Crystal record: Ni5In2Sn (I4/mmm)

Ni5In2Sn was built from Ag5In2Sn (I4/mmm) by replacing Ag by Ni.

Method
We optimised the atoms and lattice with plane-wave r2SCAN in VASP, keeping the symmetry. We then ran RPA@r2SCAN (VASP) on the result. For comparison we relaxed it with PBEsol (VASP).

Computing times, on virtual CPUs of a shared Intel Xeon server
Method | k-points | One run
r2SCAN (VASP) | 7×7×7 | not given
r2SCAN (GPAW) | 7×7×7 | 4.1 min on 8 CPUs
PBEsol (VASP) | 7×7×7 | not given
RPA@r2SCAN (VASP) | n/a | not given
One run is the wall time to compute the 8-atom cell from scratch, at fixed geometry with those k-points, plus any analysis of its bands, orbitals and charges, which differs between methods. The RPA's time for a cell covers about twenty starts of its program, on the primitive cell and several k-meshes, which count as one run.

A machine-learned potential finds that this structure, once disturbed, distorts and gains at least 25 meV per atom. In a related crystal, the density of states at E_F still moved on a denser k-mesh. The properties listed below are for a state with no moment on Ni. The RPA's numerical error is about 5 meV per atom in a crystal with a clear gap and 15 in one without, or at times three times that, so it doesn't resolve smaller differences. Its formation energies count from magnetic elements whose own energies can be 0.1 to 0.2 eV per atom off. The density of states is a broadened average over interpolated bands, and can be 20% or more from the value at the Fermi level itself.

Properties
Property | r2SCAN | PBEsol | RPA@r2SCAN
Formation energy (eV/atom) | −0.031 | −0.086 | −0.076
Volume per atom (Å³) | 13.98 | 13.79 | n/a
Density of states at E_F (states/eV per atom) | 0.58 | 0.60 | n/a

It has no band gap in r2SCAN, and the states at the Fermi level are mainly Ni d.

Stability
At 0 K, the machine-learned potential PET-OMat-S finds it unstable, with imaginary vibration at the zone centre (down to 64i cm⁻¹).

Structure
The crystal is tetragonal (I4/mmm). Its primitive cell in extended XYZ format, in Å:
8
Lattice="-3.0904 3.0904 2.9268 3.0904 -3.0904 2.9268 3.0904 3.0904 -2.9268" pbc="T T T"
Ni 0 0 0
Ni 1.545 1.545 1.463
Ni -1.545 1.545 1.463
Ni 1.545 1.545 -1.463
Ni 1.545 -1.545 1.463
In 0 3.09 0
In 3.09 0 0
Sn 0 0 2.927